Relaxed structures: Ru

One point defect at a time was put into pure Ru: Ru vacancy; H interstitial. The perfect cell has 36 atoms. Its lattice was held, and the atoms relaxed.

A neutral Ru vacancy in Ru (P63/mmc), 36-atom cell, relaxed in r2SCAN (VASP):
{"group": "P-6m2", "cell": {"a": 8.12, "c": 8.544}, "sites": [["Ru", "1b", 0, 0, 0.5], ["Ru", "1c", "1/3", "2/3", 0], ["Ru", "1d", "1/3", "2/3", 0.5], ["Ru", "1e", "2/3", "1/3", 0], ["Ru", "1f", "2/3", "1/3", 0.5], ["Ru", "6l", 0.0002, 0.3354, 0], ["Ru", "6m", 0.0012, 0.3331, 0.5], ["Ru", "6n", 0.1093, 0.2187, 0.2492], ["Ru", "6n", 0.1113, 0.5557, 0.25], ["Ru", "6n", 0.4437, 0.2218, 0.2509]]}

A neutral H interstitial in Ru (P63/mmc), 36-atom cell, relaxed in r2SCAN (VASP):
{"group": "P-3m1", "cell": {"a": 8.12, "c": 8.544}, "sites": [["H", "1a", 0, 0, 0], ["Ru", "6i", 0.1113, 0.5556, 0.6249], ["Ru", "6i", 0.1113, 0.5556, 0.125], ["Ru", "6i", 0.1115, 0.223, 0.6245], ["Ru", "6i", 0.1132, 0.2264, 0.1276], ["Ru", "6i", 0.2224, 0.4449, 0.3755], ["Ru", "6i", 0.2227, 0.4455, 0.8747]]}

A neutral H interstitial in Ru (P63/mmc), 36-atom cell, relaxed in PBEsol (VASP):
{"group": "P-3m1", "cell": {"a": 8.069, "c": 8.501}, "sites": [["H", "1a", 0, 0, 0], ["Ru", "6i", 0.1112, 0.5556, 0.6249], ["Ru", "6i", 0.1113, 0.5556, 0.125], ["Ru", "6i", 0.1115, 0.2229, 0.6245], ["Ru", "6i", 0.1132, 0.2264, 0.1276], ["Ru", "6i", 0.2224, 0.4449, 0.3755], ["Ru", "6i", 0.2227, 0.4454, 0.8747]]}
